Relaxed structures: In2PSb

In In2PSb, every Sb atom was replaced by As or Bi. Each began in the structure of In2PSb, and the atoms and the lattice relaxed within its symmetry.

In2PSb (R3m), relaxed in LDA (VASP):
{"group": "R3m", "cell": {"a": 4.344, "c": 42.722}, "sites": [["In", "3a", 0, 0, 0.0004], ["In", "3a", 0, 0, 0.2428], ["In", "3a", 0, 0, 0.4999], ["In", "3a", 0, 0, 0.7574], ["P", "3a", 0, 0, 0.5595], ["P", "3a", 0, 0, 0.8164], ["Sb", "3a", 0, 0, 0.0652], ["Sb", "3a", 0, 0, 0.3084]]}

In2PSb (R3m), relaxed in N12 (VASP):
{"group": "R3m", "cell": {"a": 4.368, "c": 43.036}, "sites": [["In", "3a", 0, 0, 0.0003], ["In", "3a", 0, 0, 0.2427], ["In", "3a", 0, 0, 0.5001], ["In", "3a", 0, 0, 0.7575], ["P", "3a", 0, 0, 0.5593], ["P", "3a", 0, 0, 0.8163], ["Sb", "3a", 0, 0, 0.0654], ["Sb", "3a", 0, 0, 0.3084]]}

In2PSb (R3m), relaxed in HSE03 (our DFT code):
{"group": "R3m", "cell": {"a": 4.404, "c": 43.335}, "sites": [["In", "3a", 0, 0, 0.243], ["In", "3a", 0, 0, 0.5], ["In", "3a", 0, 0, 0.7567], ["In", "3a", 0, 0, 0.9996], ["P", "3a", 0, 0, 0.184], ["P", "3a", 0, 0, 0.4407], ["Sb", "3a", 0, 0, 0.6913], ["Sb", "3a", 0, 0, 0.9347]]}

In2PAs (R3m), relaxed in N12 (VASP):
{"group": "R3m", "cell": {"a": 4.213, "c": 41.31}, "sites": [["As", "3a", 0, 0, 0.0636], ["As", "3a", 0, 0, 0.3111], ["In", "3a", 0, 0, 0.0001], ["In", "3a", 0, 0, 0.2475], ["In", "3a", 0, 0, 0.5], ["In", "3a", 0, 0, 0.7526], ["P", "3a", 0, 0, 0.5614], ["P", "3a", 0, 0, 0.8139]]}

In2PAs (R3m), relaxed in HSE03 (our DFT code):
{"group": "R3m", "cell": {"a": 4.251, "c": 41.671}, "sites": [["As", "3a", 0, 0, 0.0634], ["As", "3a", 0, 0, 0.3112], ["In", "3a", 0, 0, 0], ["In", "3a", 0, 0, 0.2478], ["In", "3a", 0, 0, 0.5], ["In", "3a", 0, 0, 0.7523], ["P", "3a", 0, 0, 0.5615], ["P", "3a", 0, 0, 0.8137]]}

In2PBi (R3m), unstable to distortion according to a learned potential, relaxed in r2SCAN (our DFT code):
{"group": "R3m", "cell": {"a": 4.462, "c": 44.173}, "sites": [["Bi", "3a", 0, 0, 0.0659], ["Bi", "3a", 0, 0, 0.3072], ["In", "3a", 0, 0, 0.0005], ["In", "3a", 0, 0, 0.241], ["In", "3a", 0, 0, 0.5001], ["In", "3a", 0, 0, 0.7595], ["P", "3a", 0, 0, 0.5585], ["P", "3a", 0, 0, 0.8173]]}

In2PBi (R3m), unstable to distortion according to a learned potential, relaxed in PBEsol (our DFT code):
{"group": "R3m", "cell": {"a": 4.432, "c": 44.065}, "sites": [["Bi", "3a", 0, 0, 0.0658], ["Bi", "3a", 0, 0, 0.3069], ["In", "3a", 0, 0, 0.0006], ["In", "3a", 0, 0, 0.2408], ["In", "3a", 0, 0, 0.5001], ["In", "3a", 0, 0, 0.7599], ["P", "3a", 0, 0, 0.5585], ["P", "3a", 0, 0, 0.8175]]}

In2PBi (R3m), unstable to distortion according to a learned potential, relaxed in LDA (VASP):
{"group": "R3m", "cell": {"a": 4.394, "c": 43.643}, "sites": [["Bi", "3a", 0, 0, 0.693], ["Bi", "3a", 0, 0, 0.9343], ["In", "3a", 0, 0, 0.2403], ["In", "3a", 0, 0, 0.4999], ["In", "3a", 0, 0, 0.7591], ["In", "3a", 0, 0, 0.9994], ["P", "3a", 0, 0, 0.1825], ["P", "3a", 0, 0, 0.4415]]}

In2PBi (R3m), unstable to distortion according to a learned potential, relaxed in N12 (VASP):
{"group": "R3m", "cell": {"a": 4.432, "c": 44.258}, "sites": [["Bi", "3a", 0, 0, 0.066], ["Bi", "3a", 0, 0, 0.3066], ["In", "3a", 0, 0, 0.0006], ["In", "3a", 0, 0, 0.2402], ["In", "3a", 0, 0, 0.5003], ["In", "3a", 0, 0, 0.7605], ["P", "3a", 0, 0, 0.558], ["P", "3a", 0, 0, 0.8177]]}

In2PBi (R3m), unstable to distortion according to a learned potential, relaxed in HSE03 (our DFT code):
{"group": "R3m", "cell": {"a": 4.462, "c": 44.21}, "sites": [["Bi", "3a", 0, 0, 0.6926], ["Bi", "3a", 0, 0, 0.9342], ["In", "3a", 0, 0, 0.2408], ["In", "3a", 0, 0, 0.4998], ["In", "3a", 0, 0, 0.7586], ["In", "3a", 0, 0, 0.9995], ["P", "3a", 0, 0, 0.183], ["P", "3a", 0, 0, 0.4415]]}

In2PBi (R3m), held on the lattice of In2PSb, relaxed in r2SCAN (our DFT code):
{"group": "R3m", "cell": {"a": 4.404, "c": 43.315}, "sites": [["Bi", "3a", 0, 0, 0.693], ["Bi", "3a", 0, 0, 0.9342], ["In", "3a", 0, 0, 0.2404], ["In", "3a", 0, 0, 0.5], ["In", "3a", 0, 0, 0.7593], ["In", "3a", 0, 0, 0.9996], ["P", "3a", 0, 0, 0.1822], ["P", "3a", 0, 0, 0.4412]]}

In2PBi (R3m), held on the lattice of In2PSb, relaxed in PBEsol (our DFT code):
{"group": "R3m", "cell": {"a": 4.38, "c": 43.085}, "sites": [["Bi", "3a", 0, 0, 0.0658], ["Bi", "3a", 0, 0, 0.3068], ["In", "3a", 0, 0, 0.0004], ["In", "3a", 0, 0, 0.2405], ["In", "3a", 0, 0, 0.4999], ["In", "3a", 0, 0, 0.7598], ["P", "3a", 0, 0, 0.5588], ["P", "3a", 0, 0, 0.818]]}

In2PBi (R3m), held on the lattice of In2PSb, relaxed in N12 (VASP):
{"group": "R3m", "cell": {"a": 4.368, "c": 43.039}, "sites": [["Bi", "3a", 0, 0, 0.066], ["Bi", "3a", 0, 0, 0.3064], ["In", "3a", 0, 0, 0.0004], ["In", "3a", 0, 0, 0.24], ["In", "3a", 0, 0, 0.5], ["In", "3a", 0, 0, 0.7604], ["P", "3a", 0, 0, 0.5585], ["P", "3a", 0, 0, 0.8182]]}

In2PBi (R3m), held on the lattice of In2PSb, relaxed in HSE03 (our DFT code):
{"group": "R3m", "cell": {"a": 4.404, "c": 43.334}, "sites": [["Bi", "3a", 0, 0, 0.6929], ["Bi", "3a", 0, 0, 0.9342], ["In", "3a", 0, 0, 0.2407], ["In", "3a", 0, 0, 0.5], ["In", "3a", 0, 0, 0.759], ["In", "3a", 0, 0, 0.9996], ["P", "3a", 0, 0, 0.1825], ["P", "3a", 0, 0, 0.4412]]}
